Relaxed structures: Ge2As2Te5

In Ge2As2Te5, one Te atom in 20 (next to 3 As) was replaced by Ag or In. All runs used one cell of 36 atoms, in which the atoms and the lattice relaxed.

Ge2As2Te5 (P-3m1), relaxed in rev-vdW-DF2 (VASP):
{"group": "P-3m1", "cell": {"a": 4.146, "c": 16.742}, "sites": [["As", "2c", 0, 0, 0.3205], ["Ge", "2d", "1/3", "2/3", 0.1064], ["Te", "1a", 0, 0, 0], ["Te", "2d", "1/3", "2/3", 0.4134], ["Te", "2d", "1/3", "2/3", 0.7907]]}

Ge2As2Te5 (P-3m1), relaxed in SCAN+rVV10 (VASP):
{"group": "P-3m1", "cell": {"a": 4.093, "c": 16.824}, "sites": [["As", "2c", 0, 0, 0.3144], ["Ge", "2d", "1/3", "2/3", 0.1044], ["Te", "1a", 0, 0, 0], ["Te", "2d", "1/3", "2/3", 0.4056], ["Te", "2d", "1/3", "2/3", 0.7943]]}

Ag substituting for Te (next to 3 As) in Ge2As2Te5 (P-3m1), 1 in 20, relaxed in r2SCAN+rVV10 (VASP):
{"group": "P3m1", "cell": {"a": 8.197, "c": 16.436}, "sites": [["Ag", "1a", 0, 0, 0.4426], ["As", "1b", "1/3", "2/3", 0.3242], ["As", "1b", "1/3", "2/3", 0.6816], ["As", "3d", 0.313, 0.1565, 0.3453], ["As", "3d", 0.3265, 0.1633, 0.671], ["Ge", "1a", 0, 0, 0.1104], ["Ge", "1c", "2/3", "1/3", 0.8983], ["Ge", "3d", 0.1686, 0.3372, 0.8928], ["Ge", "3d", 0.5021, 0.0042, 0.1146], ["Te", "1a", 0, 0, 0.7805], ["Te", "1b", "1/3", "2/3", 0.9912], ["Te", "1c", "2/3", "1/3", 0.2068], ["Te", "1c", "2/3", "1/3", 0.5757], ["Te", "3d", 0.0022, 0.5011, 0.7811], ["Te", "3d", 0.1607, 0.3215, 0.5733], ["Te", "3d", 0.1665, 0.333, 0.2076], ["Te", "3d", 0.3323, 0.1661, 0.9924], ["Te", "3d", 0.5026, 0.0053, 0.4182]]}

Ag substituting for Te (next to 3 As) in Ge2As2Te5 (P-3m1), 1 in 20, relaxed in rev-vdW-DF2 (VASP):
{"group": "P3m1", "cell": {"a": 8.273, "c": 16.378}, "sites": [["Ag", "1a", 0, 0, 0.4444], ["As", "1b", "1/3", "2/3", 0.3279], ["As", "1b", "1/3", "2/3", 0.6807], ["As", "3d", 0.3077, 0.1539, 0.3428], ["As", "3d", 0.3252, 0.1626, 0.6686], ["Ge", "1a", 0, 0, 0.1129], ["Ge", "1c", "2/3", "1/3", 0.8988], ["Ge", "3d", 0.1694, 0.3388, 0.8921], ["Ge", "3d", 0.5033, 0.0065, 0.1148], ["Te", "1a", 0, 0, 0.779], ["Te", "1b", "1/3", "2/3", 0.9923], ["Te", "1c", "2/3", "1/3", 0.2112], ["Te", "1c", "2/3", "1/3", 0.5744], ["Te", "3d", 0.0018, 0.5009, 0.7794], ["Te", "3d", 0.1603, 0.3207, 0.5694], ["Te", "3d", 0.1661, 0.3321, 0.2115], ["Te", "3d", 0.333, 0.1665, 0.9942], ["Te", "3d", 0.5023, 0.0046, 0.4199]]}

Ag substituting for Te (next to 3 As) in Ge2As2Te5 (P-3m1), 1 in 20, relaxed in SCAN+rVV10 (VASP):
{"group": "P3m1", "cell": {"a": 8.177, "c": 16.019}, "sites": [["Ag", "1a", 0, 0, 0.4406], ["As", "1b", "1/3", "2/3", 0.3237], ["As", "1b", "1/3", "2/3", 0.6698], ["As", "3d", 0.3144, 0.1572, 0.3424], ["As", "3d", 0.3304, 0.1652, 0.6709], ["Ge", "1a", 0, 0, 0.1058], ["Ge", "1c", "2/3", "1/3", 0.8884], ["Ge", "3d", 0.1671, 0.3341, 0.8942], ["Ge", "3d", 0.5008, 0.0015, 0.1165], ["Te", "1a", 0, 0, 0.7818], ["Te", "1b", "1/3", "2/3", 0.9953], ["Te", "1c", "2/3", "1/3", 0.2122], ["Te", "1c", "2/3", "1/3", 0.5733], ["Te", "3d", 0.0027, 0.5013, 0.7802], ["Te", "3d", 0.1592, 0.3184, 0.5686], ["Te", "3d", 0.1654, 0.3308, 0.213], ["Te", "3d", 0.3347, 0.1674, 0.9958], ["Te", "3d", 0.5018, 0.0037, 0.4213]]}

In substituting for Te (next to 3 As) in Ge2As2Te5 (P-3m1), 1 in 20, relaxed in r2SCAN+rVV10 (VASP):
{"group": "P3m1", "cell": {"a": 8.231, "c": 16.691}, "sites": [["As", "1b", "1/3", "2/3", 0.301], ["As", "1b", "1/3", "2/3", 0.6642], ["As", "3d", 0.3322, 0.1661, 0.68], ["As", "3d", 0.3344, 0.1672, 0.3455], ["Ge", "1a", 0, 0, 0.0855], ["Ge", "1c", "2/3", "1/3", 0.875], ["Ge", "3d", 0.1673, 0.3345, 0.8976], ["Ge", "3d", 0.5007, 0.0014, 0.1158], ["In", "1a", 0, 0, 0.4319], ["Te", "1a", 0, 0, 0.7863], ["Te", "1b", "1/3", "2/3", 0.9918], ["Te", "1c", "2/3", "1/3", 0.2033], ["Te", "1c", "2/3", "1/3", 0.586], ["Te", "3d", 0.0012, 0.5006, 0.7851], ["Te", "3d", 0.0019, 0.5009, 0.418], ["Te", "3d", 0.1614, 0.3229, 0.5805], ["Te", "3d", 0.1671, 0.3341, 0.208], ["Te", "3d", 0.3339, 0.1669, 0.9945]]}

In substituting for Te (next to 3 As) in Ge2As2Te5 (P-3m1), 1 in 20, relaxed in rev-vdW-DF2 (VASP):
{"group": "P3m1", "cell": {"a": 8.29, "c": 16.527}, "sites": [["As", "1b", "1/3", "2/3", 0.3146], ["As", "1b", "1/3", "2/3", 0.6674], ["As", "3d", 0.3321, 0.166, 0.6768], ["As", "3d", 0.3342, 0.1671, 0.3399], ["Ge", "1a", 0, 0, 0.0969], ["Ge", "1c", "2/3", "1/3", 0.8818], ["Ge", "3d", 0.0006, 0.5003, 0.1159], ["Ge", "3d", 0.1666, 0.3331, 0.8966], ["In", "1a", 0, 0, 0.4299], ["Te", "1a", 0, 0, 0.7839], ["Te", "1b", "1/3", "2/3", 0.9935], ["Te", "1c", "2/3", "1/3", 0.2061], ["Te", "1c", "2/3", "1/3", 0.5806], ["Te", "3d", 0.0001, 0.5, 0.4197], ["Te", "3d", 0.0012, 0.5006, 0.7831], ["Te", "3d", 0.1619, 0.3238, 0.5768], ["Te", "3d", 0.1663, 0.3325, 0.2107], ["Te", "3d", 0.3344, 0.1672, 0.9957]]}

In substituting for Te (next to 3 As) in Ge2As2Te5 (P-3m1), 1 in 20, relaxed in SCAN+rVV10 (VASP):
{"group": "P3m1", "cell": {"a": 8.205, "c": 16.275}, "sites": [["As", "1b", "1/3", "2/3", 0.3157], ["As", "1b", "1/3", "2/3", 0.6733], ["As", "3d", 0.3311, 0.1655, 0.6765], ["As", "3d", 0.3311, 0.1656, 0.338], ["Ge", "1a", 0, 0, 0.1028], ["Ge", "1c", "2/3", "1/3", 0.8876], ["Ge", "3d", 0.1667, 0.3334, 0.8954], ["Ge", "3d", 0.5002, 0.0004, 0.1137], ["In", "1a", 0, 0, 0.4321], ["Te", "1a", 0, 0, 0.7846], ["Te", "1b", "1/3", "2/3", 0.9942], ["Te", "1c", "2/3", "1/3", 0.205], ["Te", "1c", "2/3", "1/3", 0.5805], ["Te", "3d", 0.0009, 0.5004, 0.7834], ["Te", "3d", 0.1622, 0.3244, 0.5769], ["Te", "3d", 0.1665, 0.333, 0.2101], ["Te", "3d", 0.3339, 0.167, 0.996], ["Te", "3d", 0.5007, 0.0014, 0.4181]]}
